Crystal record: InFeNP (Pmm2)

InFeNP was modelled from InGaNP (Pmm2; itself made from GaAlN2 by substitution) by replacing Ga by Fe.

How was it computed?
PBEsol: plane-wave DFT (VASP), gave the structure

Computing times, on virtual CPUs of a shared server
Method | k-points | One run
PBEsol (VASP) | 10×10×7 | 1.7 min on 1 CPU
One run is the wall time to compute the 4-atom cell from scratch, at fixed geometry with those k-points, plus any analysis of its bands, orbitals and charges, which differs between methods.

The density of states is a broadened average over interpolated bands, and can be 20% or more from the value at the Fermi level itself. The properties listed below are for a state with no moment on Fe. The formation energy's elemental references include orthorhombic P. The Fermi velocity is from interpolated bands, which at times puts it 10 to 20% too low.

Where are the atoms?
The crystal is orthorhombic (Pmm2). Its primitive cell in extended XYZ format, in Å:
4
Lattice="0 3.5701 0 3.3945 0 0 0 0 -4.9892" pbc="T T T"
N 0 1.785 -4.203
P 1.697 0 -0.915
Fe 0 0 -4.589
In 1.697 1.785 -2.766

What is known of its stability?
In PBEsol it is unstable against its elements.

What does the calculation predict?
Property | PBEsol
Formation energy (eV/atom) | 0.081
Volume per atom (Å³) | 15.12
Density of states at E_F (states/eV per atom) | 0.50
Mean Fermi velocity (10⁵ m/s) | 3.8

It has no band gap in PBEsol, and the states at the Fermi level are mainly Fe d. The machine-learned potential SevenNet-l3i5 has no result, as it relaxes the crystal to another structure.